Crystal record: Ti3ZnAl2 (P4/mmm)

The starting structure is a calculated one from the Alexandria database (agm005771507).

Our DFT code relaxed the cell in r2SCAN, with our DFT code's soft PAW datasets, plane waves to 500 eV, Gaussian smearing of 0.1 eV. That geometry also served for the hybrid HSE06 (our DFT code). A copy was also relaxed with PBEsol (our DFT code) and the machine-learned potential PET-OMat-S.

Computing times, on virtual CPUs of a shared AMD EPYC server
Method | k-points | One run
r2SCAN (our DFT code) | 13×13×3 | 21 s on 1 CPU
r2SCAN (VASP) | 13×13×3 | not given
PBEsol (our DFT code) | 13×13×3 | 18 s on 1 CPU
r2SCAN (our DFT code, second run) | 13×13×3 | 32 s on 1 CPU
HSE06 (our DFT code) | 12×12×3 | 36 s on 4 CPUs
PET-OMat-S | n/a | under 1 s on 1 CPU
One run is the wall time to compute the 6-atom cell from scratch, at fixed geometry with those k-points, plus any analysis of its bands, orbitals and charges, which differs between methods.

HSE06 tends to make a metal's bands too wide and its moments too large, so a GGA is often nearer to measurement. The density of states is a broadened average over interpolated bands, and can be 20% or more from the value at the Fermi level itself.

The crystal is tetragonal (P4/mmm). Its primitive cell in extended XYZ format, in Å:
6
Lattice="2.7971 0 0 0 2.7971 0 0 0 12.0764" pbc="T T T"
Al 1.399 1.399 2.05
Al 1.399 1.399 10.026
Ti 0 0 0
Ti 0 0 4.077
Ti 0 0 7.999
Zn 1.399 1.399 6.038

Property | r2SCAN | HSE06 | PBEsol | PET-OMat-S
Formation energy (eV/atom) | −0.379 | n/a | −0.352 | −0.345
Volume per atom (Å³) | 15.75 | n/a | 15.44 | 15.98
Bulk modulus (GPa) | n/a | n/a | 121 | 106
Density of states at E_F (states/eV per atom) | 0.85 | 0.58 | 0.91 | n/a
Shear modulus (GPa) | n/a | n/a | 62 | 55
Debye temperature from elasticity (K) | n/a | n/a | 483 | 457
Highest phonon at Γ (cm⁻¹) | n/a | n/a | 310 | 292

It has no band gap in r2SCAN, and the states at the Fermi level are mainly Ti d. It has none in HSE06 either.

At 0 K, PBEsol finds no imaginary vibration at the zone centre.